Relaxed structures: FeNiO2

In FeNiO2, every Fe atom was replaced by Mg, Mn, Co or Cd. Each began in the structure of FeNiO2, and the atoms and the lattice relaxed within its symmetry.

FeNiO2 (Fd-3m), spin-polarized, not the ground state, relaxed in PBE (Quantum ESPRESSO):
{"group": "Fd-3m", "origin": 2, "cell": {"a": 8.484}, "sites": [["Fe", "16d", 0, 0, 0.5], ["Ni", "16c", 0, 0, 0], ["O", "32e", 0.0014, 0.0014, 0.2486]]}

MnNiO2 (Fd-3m), spin-polarized, not the ground state, relaxed in PBE (Quantum ESPRESSO):
{"group": "Fd-3m", "origin": 2, "cell": {"a": 8.653}, "sites": [["Mn", "16c", 0, 0, 0], ["Ni", "16d", 0, 0, 0.5], ["O", "32e", 0.0018, 0.0018, 0.7482]]}

CoNiO2 (Fd-3m), relaxed in PBE (Quantum ESPRESSO) (doubtful):
{"group": "Fd-3m", "origin": 2, "cell": {"a": 8.277}, "sites": [["Co", "16c", 0, 0, 0], ["Ni", "16d", 0, 0, 0.5], ["O", "32e", 0.0091, 0.0091, 0.2409]]}

MgNiO2 (Fd-3m), held on the lattice of FeNiO2, spin-polarized, relaxed in PBE (Quantum ESPRESSO):
{"group": "Fd-3m", "origin": 2, "cell": {"a": 8.484}, "sites": [["Mg", "16c", 0, 0, 0], ["Ni", "16d", 0, 0, 0.5], ["O", "32e", 0.001, 0.001, 0.249]]}
